Relaxed structures: SrCa2Pt9

In SrCa2Pt9, one Sr atom in 4 was replaced by Na, Zr or Ta. All runs used one cell of 48 atoms, in which the atoms and the lattice relaxed.

SrCa2Pt9 (R-3m), relaxed in r2SCAN:
{"group": "R-3m", "cell": {"a": 5.414, "c": 26.413}, "sites": [["Ca", "6c", 0, 0, 0.1414], ["Pt", "3b", 0, 0, 0.5], ["Pt", "6c", 0, 0, 0.3318], ["Pt", "18h", 0.0025, 0.5013, 0.9153], ["Sr", "3a", 0, 0, 0]]}

Na substituting for Sr in SrCa2Pt9 (R-3m), 1 in 4, relaxed in r2SCAN:
{"group": "R-3m", "cell": {"a": 10.8, "c": 26.392}, "sites": [["Ca", "6c", 0, 0, 0.1395], ["Ca", "18h", 0.0003, 0.5002, 0.8587], ["Na", "3a", 0, 0, 0], ["Pt", "3b", 0, 0, 0.5], ["Pt", "6c", 0, 0, 0.3317], ["Pt", "9d", 0, 0.5, 0.5], ["Pt", "18h", 0.008, 0.504, 0.6682], ["Pt", "18h", 0.0829, 0.1657, 0.7511], ["Pt", "18h", 0.0841, 0.1683, 0.5825], ["Pt", "36i", 0.0012, 0.2509, 0.0849], ["Sr", "9e", 0, 0.5, 0]]}

Na substituting for Sr in SrCa2Pt9 (R-3m), 1 in 4, relaxed in PBEsol:
{"group": "R-3m", "cell": {"a": 10.734, "c": 26.235}, "sites": [["Ca", "6c", 0, 0, 0.1396], ["Ca", "18h", 0.0003, 0.5002, 0.8587], ["Na", "3a", 0, 0, 0], ["Pt", "3b", 0, 0, 0.5], ["Pt", "6c", 0, 0, 0.3321], ["Pt", "9d", 0, 0.5, 0.5], ["Pt", "18h", 0.0067, 0.5033, 0.6679], ["Pt", "18h", 0.0829, 0.1657, 0.7509], ["Pt", "18h", 0.0841, 0.1682, 0.5827], ["Pt", "36i", 0.0012, 0.2509, 0.0847], ["Sr", "9e", 0, 0.5, 0]]}

Zr substituting for Sr in SrCa2Pt9 (R-3m), 1 in 4, relaxed in r2SCAN:
{"group": "R-3m", "cell": {"a": 10.756, "c": 26.611}, "sites": [["Ca", "6c", 0, 0, 0.144], ["Ca", "18h", 0.0007, 0.5004, 0.1407], ["Pt", "3b", 0, 0, 0.5], ["Pt", "6c", 0, 0, 0.3322], ["Pt", "9d", 0, 0.5, 0.5], ["Pt", "18h", 0.0246, 0.5123, 0.6678], ["Pt", "18h", 0.0834, 0.1667, 0.7501], ["Pt", "18h", 0.0844, 0.1689, 0.5832], ["Pt", "36i", 0.0014, 0.2483, 0.0861], ["Sr", "9e", 0, 0.5, 0], ["Zr", "3a", 0, 0, 0]]}

Zr substituting for Sr in SrCa2Pt9 (R-3m), 1 in 4, relaxed in PBEsol:
{"group": "R-3m", "cell": {"a": 10.695, "c": 26.394}, "sites": [["Ca", "6c", 0, 0, 0.1438], ["Ca", "18h", 0.0006, 0.5003, 0.1407], ["Pt", "3b", 0, 0, 0.5], ["Pt", "6c", 0, 0, 0.3325], ["Pt", "9d", 0, 0.5, 0.5], ["Pt", "18h", 0.0211, 0.5106, 0.6675], ["Pt", "18h", 0.0833, 0.1667, 0.7499], ["Pt", "18h", 0.0845, 0.1689, 0.5833], ["Pt", "36i", 0.0014, 0.2481, 0.0858], ["Sr", "9e", 0, 0.5, 0], ["Zr", "3a", 0, 0, 0]]}

Ta substituting for Sr in SrCa2Pt9 (R-3m), 1 in 4, relaxed in r2SCAN:
48
Lattice="-5.3948 3.1393 -8.8049 5.3948 3.1393 -8.8049 0 -6.2702 -8.8019" pbc="T T T"
Ca 0 -0.067 -22.723
Pt 0 3.073 -22.032
Pt 0 1.477 -19.893
Pt -1.347 -0.832 -19.82
Pt 1.348 -0.832 -19.82
Pt -2.779 -1.696 -17.583
Pt 2.78 -1.696 -17.583
Pt 0 -0.065 -17.647
Sr -2.537 1.578 -17.626
Sr 2.537 1.578 -17.626
Pt 0 4.793 -17.622
Pt -4.065 -0.892 -15.413
Pt 4.065 -0.892 -15.413
Pt -1.377 -0.806 -15.406
Pt 1.377 -0.806 -15.406
Pt 0 1.567 -15.428
Pt -2.677 -3.182 -15.335
Pt 2.677 -3.182 -15.335
Pt -1.328 3.882 -15.34
Pt 1.328 3.882 -15.34
Ca 0 -3.192 -13.881
Ca -2.701 1.529 -13.869
Ca 2.702 1.529 -13.869
Pt 0 -0.002 -13.268
Pt -2.731 4.634 -13.169
Pt 2.731 4.634 -13.169
Ca -2.703 -1.633 -12.575
Ca 2.704 -1.633 -12.575
Ca 0 3.097 -12.522
Pt 0 -1.616 -11.196
Pt -4.035 0.697 -11.072
Pt -1.353 0.728 -11.062
Pt 1.353 0.728 -11.062
Pt 4.035 0.697 -11.072
Pt -1.322 -4.001 -10.979
Pt 1.322 -4.001 -10.979
Pt -2.68 3.037 -11.033
Pt 2.681 3.037 -11.033
Pt 0 -2.771 -8.862
Pt 0 0.032 -8.775
Pt -2.72 1.463 -8.834
Pt 2.72 1.463 -8.834
Sr 0 3.098 -8.793
Ta 0 -5.307 -8.721
Pt -1.341 0.736 -6.557
Pt 1.341 0.736 -6.557
Pt 0 -1.565 -6.515
Ca 0 -0.069 -3.588

Ta substituting for Sr in SrCa2Pt9 (R-3m), 1 in 4, relaxed in PBEsol:
48
Lattice="-5.3607 3.1192 -8.7458 5.3607 3.1192 -8.7458 0 -6.2292 -8.7425" pbc="T T T"
Ca 0 -0.059 -22.568
Pt 0 3.053 -21.88
Pt -1.339 -0.824 -19.686
Pt 1.34 -0.824 -19.686
Pt 0 1.47 -19.746
Pt -2.742 -1.672 -17.471
Pt 2.743 -1.672 -17.471
Pt 0 -0.071 -17.521
Sr -2.525 1.572 -17.507
Sr 2.525 1.572 -17.507
Pt 0 4.697 -17.499
Pt -4.04 -0.874 -15.321
Pt 4.041 -0.874 -15.321
Pt -1.367 -0.802 -15.301
Pt 1.367 -0.802 -15.301
Pt 0 1.554 -15.328
Pt -2.675 -3.157 -15.243
Pt 2.676 -3.157 -15.243
Pt -1.321 3.855 -15.24
Pt 1.321 3.855 -15.24
Ca 0 -3.166 -13.788
Ca -2.684 1.518 -13.775
Ca 2.685 1.518 -13.775
Pt 0 -0.002 -13.174
Pt -2.715 4.609 -13.084
Pt 2.715 4.609 -13.084
Ca -2.685 -1.619 -12.489
Ca 2.685 -1.619 -12.489
Ca 0 3.08 -12.44
Pt 0 -1.599 -11.102
Pt -4.01 0.694 -10.987
Pt -1.346 0.731 -10.982
Pt 1.347 0.731 -10.982
Pt 4.011 0.694 -10.987
Pt -2.678 3.024 -10.957
Pt 2.678 3.024 -10.957
Pt -1.313 -3.968 -10.902
Pt 1.313 -3.968 -10.902
Pt 0 -2.781 -8.788
Pt -2.69 1.468 -8.768
Pt 2.691 1.468 -8.768
Ta 0 -5.324 -8.679
Pt 0 0.016 -8.727
Sr 0 3.076 -8.736
Pt 0 -1.549 -6.468
Pt -1.332 0.737 -6.523
Pt 1.333 0.737 -6.523
Ca 0 -0.067 -3.578
